Relaxed structures: CoSi

A uniaxial stress strained CoSi along [001]. Positive strain is tensile. The atoms and the rest of the lattice relaxed, so that the only stress is the imposed one.

CoSi (P213), -1% uniaxial strain along [001], relaxed in PBEsol (GPAW):
{"group": "P2_12_12_1", "cell": {"a": 4.355, "b": 4.411, "c": 4.412}, "sites": [["Co", "4a", 0.1461, 0.1458, 0.1459], ["Si", "4a", 0.1563, 0.343, 0.6566]]}

CoSi (P213), -2% uniaxial strain along [001], relaxed in PBEsol (GPAW):
{"group": "P2_12_12_1", "cell": {"a": 4.311, "b": 4.424, "c": 4.425}, "sites": [["Co", "4a", 0.1464, 0.1458, 0.1458], ["Si", "4a", 0.156, 0.3428, 0.6564]]}

CoSi (P213), -3% uniaxial strain along [001], relaxed in PBEsol (GPAW):
{"group": "P2_12_12_1", "cell": {"a": 4.267, "b": 4.437, "c": 4.44}, "sites": [["Co", "4a", 0.1467, 0.1457, 0.1456], ["Si", "4a", 0.1558, 0.3426, 0.6561]]}

CoSi (P213), -3% uniaxial strain along [001], other dimensions held, relaxed in PBEsol (GPAW):
{"group": "P2_12_12_1", "cell": {"a": 4.267, "b": 4.399, "c": 4.399}, "sites": [["Co", "4a", 0.1471, 0.1464, 0.1462], ["Si", "4a", 0.1559, 0.3429, 0.6558]]}
